Relaxed structures: InGaSb2

In InGaSb2, every Sb atom was replaced by As or Bi. Each began in the structure of InGaSb2, and the atoms and the lattice relaxed within its symmetry.

InGaSb2 (P-4m2), relaxed in r2SCAN (our DFT code):
{"group": "P-4m2", "cell": {"a": 4.478, "c": 6.375}, "sites": [["Ga", "1c", 0.5, 0.5, 0.5], ["In", "1a", 0, 0, 0], ["Sb", "2g", 0, 0.5, 0.2672]]}

InGaSb2 (P-4m2), relaxed in BLYP (VASP):
{"group": "P-4m2", "cell": {"a": 4.645, "c": 6.599}, "sites": [["Ga", "1c", 0.5, 0.5, 0.5], ["In", "1a", 0, 0, 0], ["Sb", "2g", 0, 0.5, 0.2657]]}

InGaSb2 (P-4m2), relaxed in r2SCAN+rVV10 (our DFT code):
{"group": "P-4m2", "cell": {"a": 4.455, "c": 6.344}, "sites": [["Ga", "1c", 0.5, 0.5, 0.5], ["In", "1a", 0, 0, 0], ["Sb", "2g", 0, 0.5, 0.2674]]}

InGaAs2 (P-4m2), relaxed in BLYP (VASP):
{"group": "P-4m2", "cell": {"a": 4.302, "c": 6.125}, "sites": [["As", "2g", 0, 0.5, 0.2682], ["Ga", "1c", 0.5, 0.5, 0.5], ["In", "1a", 0, 0, 0]]}

InGaAs2 (P-4m2), relaxed in LDA (SIESTA):
{"group": "P-4m2", "cell": {"a": 4.131, "c": 5.883}, "sites": [["As", "2g", 0, 0.5, 0.2692], ["Ga", "1c", 0.5, 0.5, 0.5], ["In", "1a", 0, 0, 0]]}

InGaBi2 (P-4m2), relaxed in r2SCAN (our DFT code):
{"group": "P-4m2", "cell": {"a": 4.629, "c": 6.581}, "sites": [["Bi", "2g", 0, 0.5, 0.2664], ["Ga", "1c", 0.5, 0.5, 0.5], ["In", "1a", 0, 0, 0]]}

InGaBi2 (P-4m2), relaxed in BLYP (VASP):
{"group": "P-4m2", "cell": {"a": 4.817, "c": 6.835}, "sites": [["Bi", "2g", 0, 0.5, 0.2649], ["Ga", "1c", 0.5, 0.5, 0.5], ["In", "1a", 0, 0, 0]]}

InGaBi2 (P-4m2), relaxed in r2SCAN+rVV10 (our DFT code):
{"group": "P-4m2", "cell": {"a": 4.6, "c": 6.544}, "sites": [["Bi", "2g", 0, 0.5, 0.2666], ["Ga", "1c", 0.5, 0.5, 0.5], ["In", "1a", 0, 0, 0]]}

InGaBi2 (P-4m2), relaxed in LDA (SIESTA):
{"group": "P-4m2", "cell": {"a": 4.583, "c": 6.507}, "sites": [["Bi", "2g", 0, 0.5, 0.2659], ["Ga", "1c", 0.5, 0.5, 0.5], ["In", "1a", 0, 0, 0]]}

InGaBi2 (P-4m2), held on the lattice of InGaSb2, relaxed in r2SCAN (our DFT code):
{"group": "P-4m2", "cell": {"a": 4.48, "c": 6.372}, "sites": [["Bi", "2g", 0, 0.5, 0.2675], ["Ga", "1c", 0.5, 0.5, 0.5], ["In", "1a", 0, 0, 0]]}

InGaBi2 (P-4m2), held on the lattice of InGaSb2, relaxed in BLYP (VASP):
{"group": "P-4m2", "cell": {"a": 4.649, "c": 6.591}, "sites": [["Bi", "2g", 0, 0.5, 0.2662], ["Ga", "1c", 0.5, 0.5, 0.5], ["In", "1a", 0, 0, 0]]}

InGaBi2 (P-4m2), held on the lattice of InGaSb2, relaxed in LDA (SIESTA):
{"group": "P-4m2", "cell": {"a": 4.44, "c": 6.299}, "sites": [["Bi", "2g", 0, 0.5, 0.2671], ["Ga", "1c", 0.5, 0.5, 0.5], ["In", "1a", 0, 0, 0]]}
